Crystal record: GdRhGa (Pnma)

The starting structure is that of SmRhGe (Pnma), with Sm replaced by Gd, and Ge replaced by Ga.

VASP relaxed the atoms and the lattice in PBE+U, with PBE PAW potentials (Ga_d, Rh_pv, Gd), a 520 eV cutoff, Gaussian smearing of 0.1 eV, U = 6 eV on Gd f and 4×6×4 k-points along the computed cell's own vectors. The spins are collinear and spin–orbit coupling is left out, so no moment has an orbital part. An atom's moment is the part within a sphere round it, so the atoms' moments needn't add up to the cell's. In a test, a search of spin orders like the one below ended with antiparallel spins for three in four known antiferromagnets, and with parallel ones for seven in eight ferromagnets.

Computing times, on virtual CPUs of a shared server
Method | k-points | Work | Runs | Total CPU time
PBE+U (VASP) | 4×6×4 | 1 cell of 12 atoms, relaxed | 7 | 52 h
A total includes any relaxation, mostly from another method's geometry, and further runs for band edges, spin states, other properties or references, whose cells and meshes can differ.

The PBE+U formation energy is against the pure elements, each relaxed by the same method, and has no fitted corrections. In a test on known compounds, such values lay typically 0.05 eV per atom from measured enthalpies, and over 0.18 in one case of ten. It doesn't show whether the crystal is stable against other compounds.

Property | Method and value
Net spin moment of the 12-atom cell | PBE+U gives 28.82 μB
Formation energy | PBE+U gives −0.828 eV/atom
Volume | PBE+U gives 19.65 Å³ per atom

In PBE+U the state given has parallel spins, and no gap or one of under 0.1 eV. Its spins started with sizes of 7 μB on Gd. The crystal was first relaxed from a start with parallel spins, and one other pattern of signs was then tried at that geometry. The first state is the one given. The other had antiparallel spins that cancel, and lay 4 meV per atom of Gd above it. So small a difference leaves the true order open. The relaxation kept the symmetry of the atoms and their starting spins. Any distortions of under 0.02 Å were then averaged out.

The crystal is orthorhombic (Pnma). Its 12-atom cell in extended XYZ format, in Å:
12
Lattice="6.9229 0 0 0 4.3411 0 0 0 7.8471" pbc="T T T"
Ga 2.391 1.085 3.382
Ga 5.853 1.085 0.542
Ga 4.532 3.256 4.465
Ga 1.07 3.256 7.305
Rh 5.035 1.085 3.057
Rh 1.573 1.085 0.866
Rh 1.888 3.256 4.79
Rh 5.349 3.256 6.981
Gd 6.727 1.085 5.4
Gd 3.266 1.085 6.371
Gd 0.196 3.256 2.447
Gd 3.657 3.256 1.476

Spin moments in μB, in the same order of atoms:
PBE+U: 0.00 0.00 0.00 0.00 −0.06 −0.06 −0.06 −0.06 6.92 6.92 6.92 6.92